Relaxed structures: KZnBi

The amount of Ga in KZnBi was varied, by putting it in place of one Zn atom in cells of 24 and 12 atoms. In each cell the atoms and the lattice relaxed.

Ga substituting for Zn in KZnBi (P4/nmm), 12.5% Ga, relaxed in r2SCAN (VASP):
{"group": "I-4m2", "cell": {"a": 9.594, "c": 16.183}, "sites": [["Bi", "8i", 0, 0.2491, 0.3996], ["Bi", "8i", 0, 0.2528, 0.9025], ["Ga", "2a", 0, 0, 0], ["K", "8i", 0, 0.249, 0.665], ["K", "8i", 0, 0.2499, 0.1642], ["Zn", "2b", 0, 0, 0.5], ["Zn", "4f", 0, 0.5, 0.0019], ["Zn", "8g", 0.2456, 0.2456, 0.5]]}

Ga substituting for Zn in KZnBi (P4/nmm), 12.5% Ga, relaxed in PBEsol (VASP):
{"group": "I-4m2", "cell": {"a": 9.504, "c": 16.105}, "sites": [["Bi", "8i", 0, 0.2491, 0.3994], ["Bi", "8i", 0, 0.2533, 0.9019], ["Ga", "2a", 0, 0, 0], ["K", "8i", 0, 0.2489, 0.6648], ["K", "8i", 0, 0.2498, 0.1644], ["Zn", "2b", 0, 0, 0.5], ["Zn", "4f", 0, 0.5, 0.0019], ["Zn", "8g", 0.2464, 0.2464, 0.5]]}

Ga substituting for Zn in KZnBi (P4/nmm), 25% Ga, relaxed in r2SCAN (VASP):
{"group": "I-42m", "cell": {"a": 6.892, "c": 15.911}, "sites": [["Bi", "8i", 0.2485, 0.2485, 0.4017], ["Ga", "2a", 0, 0, 0], ["K", "8i", 0.2497, 0.2497, 0.1626], ["Zn", "2b", 0, 0, 0.5], ["Zn", "4c", 0, 0.5, 0]]}

Ga substituting for Zn in KZnBi (P4/nmm), 25% Ga, relaxed in PBEsol (VASP):
{"group": "I-42m", "cell": {"a": 6.828, "c": 15.817}, "sites": [["Bi", "8i", 0.2466, 0.2466, 0.4012], ["Ga", "2a", 0, 0, 0], ["K", "8i", 0.2482, 0.2482, 0.1626], ["Zn", "2b", 0, 0, 0.5], ["Zn", "4c", 0, 0.5, 0]]}
